Crystal record: Eu2Ag3TaN4 (C2/c)

The starting structure is that of Li3Ba2NbN4 (C2/c), with Ba replaced by Eu, Li replaced by Ag, and Nb replaced by Ta.

VASP relaxed the atoms and the lattice in PBE+U, with PBE PAW potentials (N, Ag, Eu, Ta_pv), a 520 eV cutoff, Gaussian smearing of 0.05 eV, U = 6 eV on Eu f and 4×4×3 k-points along the computed cell's own vectors. The spins are collinear and spin–orbit coupling is left out, so no moment has an orbital part. An atom's moment is the part within a sphere round it, so the atoms' moments needn't add up to the cell's. In a test, a search of spin orders like the one below ended with antiparallel spins for three in four known antiferromagnets, and with parallel ones for seven in eight ferromagnets.

Computing times, on virtual CPUs of a shared Intel Xeon server
Method | k-points | Work | Runs | Total CPU time
PBE+U (VASP) | 4×4×3 | 1 cell of 20 atoms, relaxed | 7 | 21 h
A total includes any relaxation, mostly from another method's geometry, and further runs for band edges, spin states, other properties or references, whose cells and meshes can differ.

The atoms moved far, or the cell changed much in shape, as it relaxed. So its bonds may not be those of the starting structure. The PBE+U formation energy is against the pure elements, each relaxed by the same method. It includes the fitted corrections of Wang et al. (2021) that the Materials Project uses: −0.361 eV for each N. In a test on known compounds, such values lay typically 0.05 eV per atom from measured enthalpies, and over 0.18 in one case of ten. It doesn't show whether the crystal is stable against other compounds.

Net spin moment of the 20-atom cell: PBE+U gives 28.00 μB
Formation energy: PBE+U gives −0.511 eV/atom
Volume: PBE+U gives 18.18 Å³ per atom

In PBE+U the state given has parallel spins, and a gap at the computed k-points. Its spins started with sizes of 7 μB on Eu. The crystal was first relaxed from a start with parallel spins, and two other patterns of signs were then tried at that geometry. The first state is the one given. The nearest other had antiparallel spins that cancel, and lay 5 meV per atom of Eu above it. So small a difference leaves the true order open. The relaxation kept the symmetry of the atoms and their starting spins. Any distortions of under 0.02 Å were then averaged out.

The crystal is monoclinic, C2/c (No. 15), with a = 12.373 Å, b = 6.033 Å, c = 10.963 Å, β = 117.3°. These and the sites are of the conventional cell, and the computed one has 20 atoms.

Element | Site | Position | Spin moment in PBE+U (μB)
N | 8f | 0.1288, 0.0325, 0.4021 | −0.03
N | 8f | 0.1042, 0.3819, 0.1962 | −0.03
Ag | 8f | 0.1054, 0.1879, 0.0340 | 0.00
Ag | 4e | 0, 0.6888, 1/4 | 0.00
Eu | 8f | 0.3038, 0.1931, 0.3787 | 6.70
Ta | 4e | 0, 0.1989, 1/4 | 0.00